Trigonal Rb3K3TeS2Se3 from first principles

This crystal was derived from RbKTeSe (P3m1) by replacing 66.7% of the Te by S in an ordered pattern.

Method
We optimised the atoms and lattice with plane-wave HSE06, keeping the symmetry. For comparison we relaxed it with r2SCAN, the machine-learned potential PET-OMat-S and PBEsol.

Computing times, on virtual CPUs of a shared AMD EPYC server
Method | k-points | One run
HSE06 | 4×4×4 | 64 s on 6 CPUs
PBEsol | 4×4×4 | 58 s on 1 CPU
r2SCAN | 4×4×4 | 82 s on 1 CPU
PET-OMat-S | n/a | under 1 s on 1 CPU
One run is the wall time to compute the 12-atom cell from scratch, at fixed geometry with those k-points, plus any analysis of its bands, orbitals and charges, which differs between methods.

Spin-orbit coupling is left out of the properties listed below, though the crystal holds Te. The formation energy's elemental references include the S8 molecule.

Properties
Property | HSE06 | r2SCAN | PET-OMat-S | PBEsol
Band gap (eV) | 1.80 | 1.14 | n/a | 0.72
Formation energy (eV/atom) | −1.008 | −1.088 | −0.913 | −0.900
Volume per atom (Å³) | 37.74 | 37.23 | 38.41 | 35.58
Bulk modulus (GPa) | n/a | n/a | 14 | 16
Harmonic-mean electron mass (m_e) | n/a | 0.397 | n/a | 0.347
Harmonic-mean hole mass (m_e) | n/a | 2.17 | n/a | 1.94

In HSE06 the gap is indirect.

Stability
At 0 K, HSE06 finds no imaginary vibration at the zone centre. Its HSE06 energy of mixing from RbKTeSe and RbKSSe in the P3m1 structure is +5 meV/atom.

Structure
The crystal is trigonal (R3). Its primitive cell in extended XYZ format, in Å:
12
Lattice="5.3092 0 6.1837 -2.6546 4.5979 6.1837 -2.6546 -4.5979 6.1837" pbc="T T T"
K -2.57 -1.465 9.164
K -0.101 3.104 9.164
K 2.671 -1.639 9.164
Se 0 -3.065 7.982
Se 2.655 1.533 7.942
Se -2.655 1.533 7.97
Rb 2.648 -4.411 12.227
Rb 0.165 -0.087 6.044
Rb -0.158 -0.1 12.227
S 0 -3.065 10.257
S -2.655 1.533 10.255
Te 2.655 1.533 10.529